Crystal record: Pt2AuIn (I4/mmm)

Pt2AuIn was built from Pt2CuIn (I4/mmm) by replacing Cu by Au.

Method
VASP relaxed the cell in r2SCAN, with PBE PAW potentials (In_d, Pt, Au), a 500 eV cutoff, Gaussian smearing of 0.1 eV. A copy was also relaxed with PBEsol (Quantum ESPRESSO) and the machine-learned potential SevenNet-l3i5.

Computing times, on virtual CPUs of a shared Intel Xeon server
Method | k-points | One run
r2SCAN (VASP) | 12×12×12 | not given
PBEsol (Quantum ESPRESSO) | 12×12×12 | 97 s on 8 CPUs
TM (VASP) | 12×12×12 | not given
SevenNet-l3i5 | n/a | under 1 s on 1 CPU
One run is the wall time to compute the 4-atom cell from scratch, at fixed geometry with those k-points, plus any analysis of its bands, orbitals and charges, which differs between methods.

The density of states is a broadened average over interpolated bands, and can be 20% or more from the value at the Fermi level itself.

Structure
The crystal is tetragonal (I4/mmm). Its primitive cell in extended XYZ format, in Å:
4
Lattice="-2.0868 2.0868 3.8763 2.0868 -2.0868 3.8763 2.0868 2.0868 -3.8763" pbc="T T T"
Au 0 0 0
In 0 0 3.876
Pt 0 2.087 1.938
Pt 2.087 0 1.938

Properties
Formation energy (eV/atom): r2SCAN gives −0.343, PBEsol gives −0.302, SevenNet-l3i5 gives −0.321
Volume per atom (Å³): r2SCAN gives 16.88, PBEsol gives 16.46, SevenNet-l3i5 gives 17.26
Bulk modulus (GPa): SevenNet-l3i5 gives 178
Density of states within 0.4 eV of E_F (states/eV per atom): r2SCAN gives 0.28, PBEsol gives 0.30

It has no band gap in r2SCAN.

Stability
At 0 K, SevenNet-l3i5 finds no imaginary vibration in a supercell of 32 atoms.